Relaxed structures from a DFT study of Cr on C's site in SiC (F-43m)

They can include metastable forms and reference structures, such as a clean host or a free molecule. Learned potentials proposed many of the starting structures, and made any amorphous part.

A periodic cell (C35CrSi36, charge +4), relaxed in r2SCAN:
72
Lattice="0 -4.3567 8.7134 8.7134 0 4.3567 -4.3567 8.7134 0" pbc="T T T"
C -1.128 3.283 1.071
Cr 2.041 2.032 2.043
Si 2.198 -0.198 2.201
Si -0.194 2.202 2.204
Si -2.209 4.361 2.182
Si -0.002 6.517 2.178
C 1.119 3.253 3.246
C 1.065 -1.13 3.282
C -1.136 1.067 3.281
C 3.255 1.119 3.253
C -1.093 5.432 3.255
C 3.286 5.471 3.284
C 1.083 7.62 3.253
Si -0.011 -0.006 4.356
Si 4.366 -0.044 4.367
Si 6.52 2.174 4.362
Si -0.049 4.364 4.37
Si 4.364 4.363 4.366
Si -2.185 6.505 4.366
Si 2.158 6.53 4.352
Si 2.188 2.193 4.519
C 3.254 -1.098 5.431
C 5.423 1.086 5.429
C -1.092 3.249 5.441
C -3.276 5.43 5.44
C 1.095 5.425 5.423
C 5.437 5.445 5.443
C 1.075 1.085 5.452
C 3.284 3.287 5.472
C 3.266 7.63 5.461
Si -0.006 -2.179 6.496
Si 2.18 -0.001 6.521
Si 6.502 -0.006 6.53
Si 4.363 2.174 6.549
Si -2.183 4.348 6.505
Si 0.003 6.53 6.506
Si 4.346 6.504 6.536
Si -0.01 2.18 6.55
Si 2.172 4.364 6.55
C 1.065 -1.081 7.582
C 5.437 -1.106 7.615
C -1.089 1.085 7.62
C 3.253 1.081 7.62
C -3.248 3.267 7.626
C 1.085 3.268 7.618
C 5.439 3.261 7.625
C -1.072 5.421 7.582
C 3.26 5.442 7.621
Si 2.199 -2.161 8.518
Si 6.551 -2.176 8.696
Si -0.008 -0.003 8.701
Si 4.369 0.01 8.665
Si -2.179 2.145 8.708
Si 2.177 2.189 8.696
Si 6.504 2.178 8.718
Si 0.004 4.347 8.703
Si 4.349 4.351 8.705
C 5.464 -3.275 9.789
C 3.25 -1.11 9.825
C 7.617 -1.09 9.791
C 1.083 1.097 9.784
C 5.427 1.065 9.809
C -1.076 3.23 9.78
C 3.266 3.26 9.796
Si 4.518 -2.166 10.897
Si 6.552 0.005 10.883
Si 2.189 0.156 10.893
Si 4.353 2.176 10.866
Si 2.179 4.331 10.872
C 7.627 -3.253 11.98
C 5.467 -1.069 11.994
Si 4.223 4.223 12.931

A periodic cell (C35CrSi36, charge +4, atomic moments summing to 1.5 μB), relaxed in r2SCAN:
72
Lattice="0 -4.3567 8.7134 8.7134 0 4.3567 -4.3567 8.7134 0" pbc="T T T"
C -1.118 3.27 1.073
Cr 2.087 2.119 2.094
Si 2.196 -0.222 2.193
Si -0.199 2.198 2.241
Si -2.207 4.357 2.183
Si -0.006 6.522 2.178
C 3.234 1.081 3.233
C 1.079 7.625 3.25
C 1.05 -1.128 3.272
C -1.145 1.058 3.296
C 1.081 3.274 3.263
C -1.098 5.44 3.254
C 3.288 5.477 3.287
Si -0.018 -0.013 4.36
Si 4.372 -0.037 4.373
Si 6.527 2.168 4.358
Si -0.054 4.376 4.378
Si 4.362 4.359 4.363
Si -2.187 6.509 4.365
Si 2.161 6.539 4.355
Si 2.169 2.197 4.524
C 3.254 -1.094 5.429
C 5.428 1.087 5.432
C -1.092 3.248 5.441
C -3.277 5.432 5.439
C 1.098 5.432 5.42
C 5.437 5.439 5.439
C 1.069 1.075 5.457
C 3.283 3.279 5.463
C 3.262 7.628 5.458
Si -0.01 -2.187 6.504
Si 2.181 -0.007 6.529
Si 6.506 -0.01 6.531
Si 4.365 2.175 6.548
Si -2.183 4.345 6.505
Si 2.169 4.362 6.545
Si 0.011 6.531 6.502
Si 4.336 6.5 6.528
Si -0.015 2.176 6.551
C 1.066 -1.097 7.595
C 5.437 -1.106 7.616
C -1.089 1.073 7.619
C 3.254 1.083 7.618
C -3.249 3.265 7.619
C 1.085 3.263 7.612
C 5.439 3.261 7.626
C -1.058 5.413 7.568
C 3.258 5.436 7.617
Si 2.235 -2.171 8.514
Si 6.55 -2.179 8.691
Si -0.007 -0.013 8.704
Si 4.377 0.02 8.662
Si -2.184 2.138 8.696
Si 2.179 2.192 8.693
Si 6.501 2.177 8.725
Si 0.008 4.343 8.695
Si 4.347 4.352 8.704
C 5.464 -3.281 9.782
C 3.26 -1.092 9.789
C 7.615 -1.098 9.794
C 1.077 1.103 9.78
C 5.426 1.07 9.815
C -1.083 3.23 9.761
C 3.265 3.259 9.794
Si 4.519 -2.163 10.878
Si 6.549 0 10.881
Si 2.188 0.18 10.897
Si 4.356 2.183 10.869
Si 2.184 4.334 10.874
C 7.623 -3.26 11.979
C 5.46 -1.079 11.993
Si 4.255 4.249 12.962

A periodic cell (C35CrSi36, charge +4, atomic moments summing to 2.9 μB), relaxed in r2SCAN:
72
Lattice="0 -4.3567 8.7134 8.7134 0 4.3567 -4.3567 8.7134 0" pbc="T T T"
C -1.095 3.275 1.084
Si -2.203 4.359 2.213
Si 2.164 4.396 2.203
Si 0.006 6.511 2.222
Si -0.106 2.284 2.283
Si 2.244 -0.075 2.437
C 1.046 -1.102 3.321
C -1.093 1.082 3.274
C 3.274 1.13 3.317
C 1.098 3.275 3.269
C -1.109 5.45 3.284
C 3.251 5.458 3.29
C 1.071 7.637 3.276
Si 4.102 8.634 4.292
Si -0.02 0.016 4.4
Si 4.37 0.01 4.392
Si 2.168 2.208 4.395
Si 6.494 2.202 4.372
Si -0.013 4.371 4.364
Si 4.33 4.353 4.369
Si -2.181 6.532 4.388
Si 2.14 6.521 4.359
C -1.087 3.267 5.441
C -3.3 5.465 5.444
C 3.252 -1.074 5.457
C 1.07 1.116 5.452
C 5.435 1.107 5.466
C 3.255 3.282 5.462
C 1.08 5.446 5.453
C 5.421 5.437 5.47
C 3.213 7.607 5.486
Si -2.222 4.338 6.395
Si -0.022 -2.156 6.537
Si 4.383 -2.132 6.511
Si 2.18 0.055 6.519
Si -0.008 2.189 6.548
Si 4.343 2.198 6.547
Si 2.183 4.371 6.538
Si 6.5 0.016 6.552
Si 4.337 6.53 6.557
C 5.433 -1.076 7.649
C 1.046 -1.023 7.604
C -1.097 1.091 7.625
C 3.261 1.105 7.635
C -3.288 3.26 7.633
C 1.096 3.27 7.622
C 5.431 3.275 7.641
C -1.096 5.502 7.633
C 3.248 5.457 7.635
Si 2.267 -1.869 8.624
Si 6.54 -2.155 8.722
Si -0.016 0.033 8.73
Si 4.37 0.045 8.713
Si -2.2 2.047 8.723
Si 2.181 2.181 8.725
Si 6.512 2.192 8.72
Si 0.146 4.349 8.747
Si 4.327 4.363 8.708
Cr -2.288 4.525 8.825
C 5.452 -3.233 9.825
C 7.609 -1.074 9.817
C 3.283 -1.019 9.848
C 1.075 1.109 9.811
C 5.449 1.111 9.823
C -1.096 3.266 9.823
C 3.257 3.28 9.818
Si 4.356 -2.154 10.913
Si 6.519 -0.002 10.901
Si 4.31 2.153 10.877
Si 2.157 4.356 10.893
C 7.579 -3.227 11.979
C 5.428 -1.07 11.995

A periodic cell (C71CrSi72, charge +2, atomic moments summing to 1.5 μB), relaxed in r2SCAN:
144
Lattice="-8.7134 -6.535 6.535 -8.7134 -6.535 -6.535 8.7134 -6.535 6.535" pbc="T T T"
C -9.779 -7.6 -5.422
Si -6.477 -6.789 -4.295
C -5.449 -5.477 -3.268
C -7.648 -7.699 -3.225
Si -10.893 -8.715 -2.18
Si -4.343 -6.567 -2.163
Si -8.721 -6.544 -2.176
Si -6.532 -8.758 -2.149
C -11.985 -9.805 -1.089
C -7.631 -9.823 -1.077
C -3.275 -9.803 -1.097
C -9.805 -7.629 -1.09
C -5.454 -7.631 -1.088
C -3.27 -5.444 -1.096
Si -4.362 -13.068 0.002
Si -10.882 -10.89 -0.009
Si -6.539 -10.9 0.006
Si -2.205 -10.882 -0.003
Si -8.715 -8.721 0.001
Si -4.362 -8.718 0.002
Si -6.539 -6.545 0.007
Si -2.18 -6.536 -0.005
Si -4.347 -4.359 0.008
Si -2.17 -2.171 0.002
C -11.967 -11.991 1.083
C -7.629 -11.983 1.088
C -3.271 -11.981 1.088
C -9.807 -9.802 1.092
C -5.45 -9.806 1.087
C -1.151 -9.761 1.07
C -7.628 -7.629 1.087
C -3.284 -7.612 1.081
C 1.084 -7.618 1.079
C -5.452 -5.442 1.083
C -1.092 -5.445 1.08
C -3.258 -3.261 1.088
C 1.086 -3.273 1.088
Cr 1.989 -11.118 1.986
Si -10.879 -13.079 2.181
Si -6.538 -13.064 2.17
Si -2.203 -13.073 2.187
Si -12.967 -10.877 2.167
Si -8.713 -10.89 2.178
Si -4.365 -10.891 2.176
Si -0.206 -10.831 2.218
Si -10.881 -8.704 2.176
Si -6.538 -8.718 2.172
Si -2.217 -8.686 2.182
Si 2.184 -8.613 2.185
Si -8.711 -6.538 2.174
Si -4.367 -6.532 2.171
Si -0.01 -6.527 2.172
Si -2.178 -4.363 2.172
Si 2.175 -4.364 2.178
Si -0.011 -2.211 2.188
C -7.629 -14.147 3.249
C -11.978 -14.166 3.262
C -3.274 -14.166 3.267
C -9.806 -11.976 3.268
C -5.448 -11.983 3.261
C -1.139 -11.993 3.299
C -11.972 -9.789 3.281
C -7.626 -9.796 3.271
C -3.277 -9.801 3.267
C 1.091 -9.786 3.273
C -9.798 -7.618 3.276
C -5.45 -7.63 3.258
C -1.098 -7.62 3.26
C 3.28 -7.606 3.283
C -3.265 -5.45 3.252
C 1.083 -5.45 3.264
C -1.101 -3.28 3.269
C 3.269 -3.282 3.268
Si -6.532 -15.221 4.317
Si -8.713 -13.068 4.35
Si -4.361 -13.067 4.35
Si -6.538 -10.897 4.346
Si -6.528 -6.54 4.333
Si -4.336 -4.351 4.325
Si -10.889 -15.252 4.357
Si -10.881 -10.891 4.364
Si -2.211 -10.886 4.378
Si -8.711 -8.708 4.36
Si -4.366 -8.714 4.354
Si -0.03 -8.698 4.361
Si 4.364 -8.701 4.367
Si -2.185 -6.532 4.354
Si 2.169 -6.524 4.366
Si -0.005 -4.366 4.357
Si 4.355 -4.364 4.359
Si 2.167 -10.872 4.459
C -7.644 -16.297 5.38
C -9.803 -14.158 5.441
C -5.454 -14.154 5.436
C -7.627 -11.978 5.439
C -5.448 -9.816 5.435
C -1.093 -9.807 5.443
C -3.27 -7.628 5.441
C 1.084 -7.63 5.44
C -5.415 -5.46 5.396
C -1.094 -5.45 5.443
C 3.266 -5.448 5.449
C -9.779 -18.491 5.469
C -3.279 -11.988 5.453
C 1.08 -11.989 5.453
C -9.798 -9.792 5.451
C 3.281 -9.791 5.458
C -7.602 -7.603 5.469
C 5.456 -7.617 5.453
Si -6.496 -17.365 6.323
Si -8.721 -15.244 6.526
Si -4.354 -15.229 6.506
Si -6.538 -13.059 6.523
Si -2.18 -13.074 6.532
Si -8.713 -10.895 6.531
Si -4.362 -10.9 6.535
Si -0.012 -10.893 6.544
Si -6.528 -8.747 6.525
Si -2.181 -8.714 6.535
Si 2.17 -8.705 6.544
Si -8.728 -6.551 6.52
Si -4.351 -6.544 6.528
Si -0.006 -6.534 6.535
C -5.441 -16.323 7.624
C -3.274 -14.164 7.626
C -5.449 -11.984 7.626
C -1.092 -11.99 7.624
C -3.257 -9.822 7.617
C 1.085 -9.805 7.62
C -5.405 -7.696 7.601
C -1.091 -7.628 7.62
C 3.266 -7.624 7.621
Si -4.348 -13.06 8.712
Si -2.175 -10.899 8.709
Si 2.175 -10.892 8.707
Si -4.329 -8.754 8.718
Si -0.001 -8.711 8.706
Si 4.354 -8.713 8.707
C -3.258 -11.982 9.81
C 1.087 -11.982 9.799
C -1.097 -9.801 9.791
C 3.267 -9.802 9.791
Si -2.17 -13.068 10.899
Si -0.007 -10.881 10.862

A periodic cell (C71CrSi72, atomic moments summing to 1.5 μB), relaxed in r2SCAN:
144
Lattice="-8.7134 -6.535 6.535 -8.7134 -6.535 -6.535 8.7134 -6.535 6.535" pbc="T T T"
Si -8.714 -8.717 -4.351
Si -6.441 -6.629 -4.086
C -7.636 -7.695 -3.177
C -5.376 -5.433 -3.178
Si -13.07 -10.882 -2.177
Si -10.885 -8.713 -2.181
Si -8.717 -6.546 -2.165
Si -6.524 -8.757 -2.134
Si -4.316 -6.547 -2.133
C -14.159 -11.966 -1.093
C -5.439 -11.983 -1.084
C -11.972 -9.797 -1.093
C -7.622 -9.828 -1.064
C -3.273 -9.796 -1.093
C -9.805 -7.627 -1.08
C -5.439 -7.635 -1.071
C -3.25 -5.447 -1.06
Si -13.042 -13.062 0.008
Si -10.888 -10.891 -0.006
Si -6.529 -10.903 0.011
Si -2.188 -10.883 -0.011
Si -8.714 -8.72 0.004
Si -4.348 -8.718 0.011
Si -6.535 -6.54 0.004
Si -2.168 -6.536 0.014
Si -4.366 -4.371 0.011
Si -0.006 -4.362 0.003
Si -2.221 -2.223 -0.007
Cr -15.677 -12.642 0.428
C -14.155 -14.164 1.104
C -5.442 -14.154 1.091
C -11.98 -11.974 1.091
C -7.624 -11.984 1.085
C -3.261 -11.983 1.089
C -9.804 -9.807 1.087
C -5.442 -9.805 1.096
C -1.041 -9.846 1.059
C -7.626 -7.628 1.091
C -3.248 -7.64 1.099
C 1.094 -7.621 1.087
C -5.452 -5.459 1.099
C -1.083 -5.45 1.101
C -3.287 -3.294 1.096
C 1.086 -3.276 1.097
C -1.174 -1.162 1.105
Si 0.167 -11.056 2.013
Si -13.068 -15.25 2.188
Si -8.713 -15.242 2.175
Si -10.891 -13.072 2.178
Si -6.532 -13.058 2.17
Si -2.186 -13.083 2.186
Si -13.071 -10.888 2.181
Si -8.716 -10.896 2.175
Si -4.347 -10.893 2.177
Si -10.893 -8.716 2.171
Si -6.538 -8.718 2.179
Si -2.137 -8.749 2.166
Si 2.191 -8.698 2.185
Si -4.347 -6.544 2.182
Si 0.009 -6.538 2.183
Si -2.178 -4.363 2.186
Si 2.182 -4.365 2.184
C -7.625 -14.131 3.246
C -1.041 -12.011 3.223
C 1.124 -9.847 3.221
C -11.973 -14.162 3.271
C -3.273 -14.161 3.273
C -9.807 -11.98 3.263
C -5.443 -11.972 3.265
C -11.979 -9.803 3.268
C -7.631 -9.802 3.267
C -3.249 -9.81 3.26
C -9.808 -7.627 3.257
C -5.443 -7.631 3.271
C -1.074 -7.641 3.262
C 3.273 -7.614 3.271
C -3.266 -5.452 3.274
C 1.096 -5.452 3.275
C -1.085 -3.274 3.272
C 3.271 -3.277 3.272
Si -6.526 -15.202 4.316
Si -2.137 -10.904 4.32
Si 0.024 -8.749 4.323
Si -6.544 -6.529 4.328
Si -8.715 -17.422 4.358
Si -10.886 -15.249 4.357
Si -8.718 -13.063 4.352
Si -4.349 -13.058 4.351
Si -10.894 -10.898 4.358
Si -6.54 -10.889 4.353
Si 2.19 -10.884 4.371
Si -8.727 -8.712 4.358
Si -4.346 -8.719 4.352
Si 4.351 -8.718 4.355
Si -2.17 -6.546 4.351
Si 2.186 -6.538 4.364
Si 0.003 -4.365 4.362
Si 4.36 -4.362 4.356
C -7.638 -16.246 5.378
C -9.807 -14.149 5.444
C -5.438 -14.14 5.436
C -7.628 -11.977 5.443
C -3.248 -11.972 5.429
C 1.094 -11.984 5.447
C -9.808 -9.812 5.445
C -5.444 -9.797 5.44
C -1.075 -9.81 5.431
C -7.641 -7.628 5.443
C -3.267 -7.628 5.443
C 1.095 -7.641 5.435
C 5.437 -7.633 5.438
C -1.088 -5.456 5.445
C 3.27 -9.8 5.459
Si -6.441 -17.153 6.444
Si 8.442 -6.629 6.445
Si -8.718 -15.232 6.525
Si -4.316 -15.203 6.522
Si -6.538 -13.065 6.529
Si -2.168 -13.056 6.531
Si -4.349 -10.89 6.525
Si 0.009 -10.889 6.532
Si -6.545 -8.743 6.546
Si -2.17 -8.72 6.525
Si 2.184 -8.711 6.54
Si 0.005 -6.546 6.527
Si 4.362 -6.538 6.536
C -5.376 -16.246 7.639
C -3.246 -14.133 7.621
C -5.448 -11.977 7.611
C -1.082 -11.972 7.62
C -3.265 -9.801 7.617
C 1.092 -9.799 7.626
C -1.091 -7.626 7.618
Si -4.363 -13.064 8.7
Si -0.005 -13.07 8.709
Si -2.177 -10.888 8.708
Si 2.177 -10.889 8.715
Si 4.357 -8.715 8.711
C -3.285 -11.978 9.777
C 1.082 -11.979 9.802
C -1.087 -9.801 9.799
C 3.268 -9.798 9.797
Si -2.219 -13.08 10.849
C -1.176 -11.967 11.912

A periodic cell (C71CrSi72, charge +1, atomic moments summing to 2.2 μB), relaxed in r2SCAN:
144
Lattice="-8.7134 -6.535 6.535 -8.7134 -6.535 -6.535 8.7134 -6.535 6.535" pbc="T T T"
C -9.761 -7.588 -5.416
Si -6.465 -6.788 -4.287
C -5.434 -5.455 -3.256
C -7.637 -7.706 -3.212
Si -10.888 -8.714 -2.181
Si -4.348 -6.552 -2.171
Si -8.717 -6.541 -2.176
Si -6.528 -8.76 -2.141
C -11.976 -9.804 -1.095
C -7.626 -9.827 -1.069
C -3.274 -9.803 -1.096
C -9.802 -7.629 -1.088
C -5.447 -7.631 -1.086
C -3.266 -5.443 -1.093
Si -8.717 -13.068 0.003
Si -10.884 -10.889 -0.004
Si -6.534 -10.903 0.01
Si -2.199 -10.881 -0.005
Si -8.712 -8.719 0.003
Si -4.358 -8.716 0.003
Si -6.532 -6.542 0.006
Si -2.178 -6.535 -0.004
Si -4.344 -4.35 0.002
Si -2.15 -2.156 0.005
Si 0.079 -12.997 0.075
C -11.972 -11.99 1.081
C -7.627 -11.979 1.093
C -3.268 -11.981 1.09
C -9.803 -9.801 1.095
C -5.444 -9.808 1.089
C -1.166 -9.749 1.075
C -7.62 -7.63 1.089
C -3.286 -7.605 1.083
C 1.081 -7.617 1.08
C -5.447 -5.435 1.083
C -1.084 -5.446 1.079
C -3.248 -3.254 1.085
C 1.093 -3.275 1.092
Cr 1.879 -11.194 1.877
Si -10.884 -13.076 2.182
Si -6.535 -13.061 2.169
Si -2.199 -13.075 2.189
Si -13.004 -10.897 2.174
Si -8.712 -10.886 2.186
Si -4.359 -10.891 2.18
Si -0.249 -10.824 2.248
Si -10.88 -8.706 2.185
Si -6.532 -8.719 2.176
Si -2.221 -8.678 2.185
Si 2.174 -8.65 2.173
Si -8.705 -6.539 2.176
Si -4.364 -6.525 2.171
Si -0.008 -6.53 2.178
Si -2.168 -4.359 2.166
Si 2.179 -4.365 2.185
Si -0.002 -2.204 2.191
C -7.627 -14.14 3.245
C -3.25 -5.447 3.243
C -11.976 -14.166 3.268
C -3.274 -14.167 3.268
C -9.803 -11.977 3.271
C -5.444 -11.982 3.263
C -1.167 -11.996 3.323
C -11.97 -9.795 3.276
C -7.62 -9.793 3.279
C -3.277 -9.798 3.273
C 1.081 -9.792 3.279
C -9.787 -7.617 3.28
C -5.444 -7.63 3.257
C -1.096 -7.621 3.266
C 3.276 -7.619 3.277
C 1.086 -5.451 3.27
C -1.094 -3.279 3.269
C 3.274 -3.284 3.275
Si -6.528 -15.212 4.311
Si -6.522 -6.539 4.332
Si -4.32 -4.348 4.312
Si -10.888 -15.253 4.357
Si -8.712 -13.068 4.353
Si -4.358 -13.069 4.355
Si -10.88 -10.886 4.366
Si -6.532 -10.895 4.352
Si -2.221 -10.887 4.393
Si 2.173 -10.898 4.421
Si -8.699 -8.694 4.378
Si -4.363 -8.713 4.359
Si -0.019 -8.707 4.364
Si 4.368 -8.707 4.364
Si -2.18 -6.532 4.356
Si 2.175 -6.533 4.364
Si -0.002 -4.364 4.361
Si 4.36 -4.368 4.361
C -7.636 -16.284 5.365
C -9.802 -14.16 5.442
C -5.447 -14.157 5.44
C -7.62 -11.982 5.441
C -5.444 -9.814 5.442
C -3.268 -7.626 5.445
C 1.084 -7.625 5.445
C -5.39 -5.459 5.365
C 3.268 -5.451 5.449
C -1.092 -5.447 5.447
C -9.761 -18.487 5.483
C -3.286 -11.988 5.465
C 1.081 -11.991 5.454
C -9.787 -9.791 5.454
C -1.096 -9.805 5.45
C 3.275 -9.793 5.45
C -7.591 -7.588 5.483
C 5.463 -7.616 5.454
Si -6.464 -17.358 6.283
Si -8.716 -15.247 6.529
Si -4.347 -15.242 6.518
Si -6.532 -13.065 6.529
Si -2.178 -13.075 6.536
Si -8.705 -10.895 6.533
Si -4.364 -10.9 6.545
Si -0.008 -10.893 6.541
Si -6.522 -8.739 6.532
Si -2.18 -8.715 6.539
Si 2.175 -8.707 6.538
Si -4.354 -6.54 6.531
Si 4.358 -6.535 6.536
C -5.433 -16.327 7.616
C -3.266 -14.164 7.628
C -5.447 -11.988 7.635
C -1.084 -11.992 7.624
C -3.25 -9.828 7.623
C 1.086 -9.801 7.62
C -5.39 -7.706 7.612
C -1.092 -7.624 7.623
C 3.268 -7.621 7.619
Si -4.344 -13.068 8.721
Si -2.168 -10.905 8.712
Si 2.178 -10.886 8.706
Si -4.32 -8.76 8.723
Si -0.002 -8.71 8.706
Si 4.36 -8.71 8.703
C -3.248 -11.986 9.818
C 1.093 -11.979 9.796
C -1.094 -9.802 9.792
C 3.274 -9.796 9.787
Si -2.15 -13.066 10.914
Si -0.002 -10.881 10.867

A periodic cell (C71CrSi72, charge +3, atomic moments summing to 0.8 μB), relaxed in r2SCAN:
144
Lattice="-8.7134 -6.535 6.535 -8.7134 -6.535 -6.535 8.7134 -6.535 6.535" pbc="T T T"
C -9.786 -7.61 -5.423
Si -6.498 -6.746 -4.302
C -5.453 -5.432 -3.252
C -7.643 -7.682 -3.234
Si -10.891 -8.711 -2.183
Si -8.72 -6.543 -2.171
Si -6.532 -8.755 -2.149
Si -4.348 -6.567 -2.147
C -5.448 -11.981 -1.085
C -11.985 -9.808 -1.091
C -7.629 -9.817 -1.077
C -3.275 -9.801 -1.094
C -9.806 -7.626 -1.089
C -5.456 -7.633 -1.084
C -3.272 -5.444 -1.092
Si -8.719 -13.068 0.002
Si -4.366 -13.067 0.003
Si -10.874 -10.888 -0.012
Si -6.539 -10.897 0.008
Si -2.212 -10.884 -0.002
Si -8.712 -8.716 0
Si -4.362 -8.72 0.008
Si -6.534 -6.548 0.02
Si -2.179 -6.539 0.002
Si -4.343 -4.359 0.019
Si -2.182 -2.186 -0.008
C -5.448 -14.154 1.09
C -11.959 -11.994 1.077
C -7.628 -11.982 1.087
C -3.274 -11.98 1.089
C -9.803 -9.802 1.089
C -5.45 -9.806 1.089
C -1.134 -9.774 1.078
C -7.627 -7.63 1.092
C -3.281 -7.617 1.085
C 1.078 -7.608 1.078
C -5.447 -5.443 1.09
C -1.093 -5.445 1.083
C -3.257 -3.261 1.094
C 1.087 -3.275 1.09
Cr 2.028 -11.06 1.988
Si -10.875 -13.083 2.184
Si -6.539 -13.06 2.172
Si -2.21 -13.07 2.185
Si -12.928 -10.89 2.183
Si -8.713 -10.893 2.177
Si -4.367 -10.889 2.18
Si -0.184 -10.856 2.208
Si -10.875 -8.703 2.169
Si -6.536 -8.719 2.175
Si -2.215 -8.69 2.186
Si 2.165 -8.58 2.2
Si -8.713 -6.537 2.17
Si -4.362 -6.533 2.176
Si -0.016 -6.518 2.183
Si -2.175 -4.361 2.176
Si 2.177 -4.364 2.182
Si -0.005 -2.216 2.188
C -11.988 -14.157 3.266
C -3.274 -14.163 3.268
C -7.629 -14.146 3.251
C -9.802 -11.981 3.268
C -5.45 -11.98 3.264
C -1.131 -11.992 3.292
C -11.957 -9.784 3.288
C -7.624 -9.8 3.271
C -3.277 -9.8 3.27
C 1.126 -9.799 3.292
C -9.797 -7.619 3.27
C -5.448 -7.63 3.26
C -1.095 -7.626 3.264
C 3.285 -7.601 3.283
C -3.262 -5.449 3.255
C 1.084 -5.447 3.268
C -1.098 -3.276 3.271
C 3.268 -3.277 3.271
Si -6.532 -15.217 4.311
Si -4.361 -13.062 4.348
Si -8.722 -8.724 4.346
Si -6.533 -6.54 4.319
Si -4.335 -4.348 4.318
Si -10.893 -15.25 4.359
Si -8.712 -13.069 4.354
Si -10.874 -10.901 4.369
Si -6.536 -10.895 4.352
Si -2.215 -10.885 4.378
Si -4.365 -8.713 4.357
Si -0.04 -8.698 4.377
Si 4.365 -8.701 4.37
Si -2.185 -6.531 4.358
Si 2.17 -6.517 4.369
Si -0.002 -4.36 4.361
Si 4.353 -4.363 4.36
Si 2.169 -10.875 4.497
C -7.645 -16.299 5.382
C -9.805 -14.159 5.444
C -5.456 -14.155 5.436
C -7.626 -11.979 5.441
C -5.449 -9.808 5.441
C -1.098 -9.809 5.447
C -3.272 -7.624 5.446
C 1.089 -7.633 5.437
C -5.423 -5.459 5.394
C -1.09 -5.45 5.442
C -9.788 -18.491 5.459
C -3.281 -11.985 5.453
C 1.077 -11.995 5.468
C -9.796 -9.799 5.452
C 3.287 -9.786 5.473
C -7.605 -7.61 5.459
C 5.453 -7.617 5.453
Si -6.516 -17.383 6.308
Si -8.722 -15.24 6.527
Si -4.345 -15.222 6.492
Si -6.533 -13.051 6.522
Si -2.182 -13.07 6.53
Si -8.711 -10.9 6.534
Si -4.362 -10.893 6.537
Si -6.532 -8.747 6.532
Si -2.186 -8.712 6.54
Si -8.795 -6.615 6.453
Si -4.353 -6.542 6.529
Si -0.016 -10.89 6.553
Si 2.171 -8.701 6.553
C -5.444 -16.338 7.639
C -3.278 -14.167 7.626
C -5.447 -11.981 7.627
C -1.097 -11.989 7.626
C -3.263 -9.815 7.621
C 1.084 -9.802 7.624
C -5.422 -7.671 7.612
C -1.09 -7.628 7.62
Si -4.345 -13.053 8.71
Si -2.178 -10.894 8.709
Si 2.177 -10.888 8.705
Si -4.335 -8.748 8.723
Si -0.003 -8.709 8.709
Si 4.354 -8.709 8.706
C -3.259 -11.977 9.808
C 1.086 -11.979 9.793
C -1.1 -9.797 9.793
C 3.268 -9.799 9.791
Si -2.184 -13.078 10.883
Si -0.009 -10.882 10.85
